Crystal record: Sc5SbSe5 (C2/m)

The starting structure is a calculated one from the Alexandria database (agm006056996).

Structure relaxed by r2SCAN in our DFT code. Also run on that structure: the hybrid HSE06 (our DFT code). Relaxed separately: PBEsol (our DFT code) and the machine-learned potential MACE-MPA-0.

Computing times, on virtual CPUs of a shared AMD EPYC server
Method | k-points | One run
r2SCAN (our DFT code) | 7×7×5 | 77 s on 2 CPUs
r2SCAN (VASP) | 7×7×5 | not given
PBEsol (our DFT code) | 7×7×5 | 81 s on 1 CPU
r2SCAN+SOC (our DFT code) | 7×7×5 | 1.8 min on 6 CPUs
TM (VASP) | 7×7×5 | not given
HSE06 (our DFT code) | 7×7×5 | 70 s on 12 CPUs
MACE-MPA-0 | n/a | under 1 s on 1 CPU
One run is the wall time to compute the 11-atom cell from scratch, at fixed geometry with those k-points, plus any analysis of its bands, orbitals and charges, which differs between methods.

HSE06 tends to make a metal's bands too wide and its moments too large, so a GGA is often nearer to measurement. The density of states is a broadened average over interpolated bands, and can be 20% or more from the value at the Fermi level itself.

The crystal is monoclinic (C2/m). Its primitive cell in POSCAR format:
Sc5SbSe5
1.0
6.1566 -2.7705 0.0042
6.1566 2.7705 0.0042
-2.4376 0 7.4075
Sc Se Sb
5 5 1
Direct
0 0 0
0.3316 0.3316 0.6545
0.6684 0.6684 0.3455
0.3344 0.3344 0.1803
0.6656 0.6656 0.8197
0.5 0.5 0.5
0.1648 0.1648 0.3346
0.8352 0.8352 0.6654
0.1714 0.1714 0.8393
0.8286 0.8286 0.1607
0.5 0.5 0

Formation energy (eV/atom): r2SCAN gives −1.780, PBEsol gives −1.588, MACE-MPA-0 gives −1.539
Volume per atom (Å³): r2SCAN gives 22.98, PBEsol gives 22.04, MACE-MPA-0 gives 23.11
Bulk modulus (GPa): PBEsol gives 70, MACE-MPA-0 gives 58
Density of states within 0.4 eV of E_F (states/eV per atom): r2SCAN gives 0.38, HSE06 gives 0.30, PBEsol gives 0.37
Shear modulus (GPa): PBEsol gives 45, MACE-MPA-0 gives 41
Debye temperature from elasticity (K): PBEsol gives 352, MACE-MPA-0 gives 337

It has no band gap in r2SCAN, and the states at the Fermi level are mainly Sc d. It has none in HSE06 either.

At 0 K, PBEsol finds no imaginary vibration at the zone centre.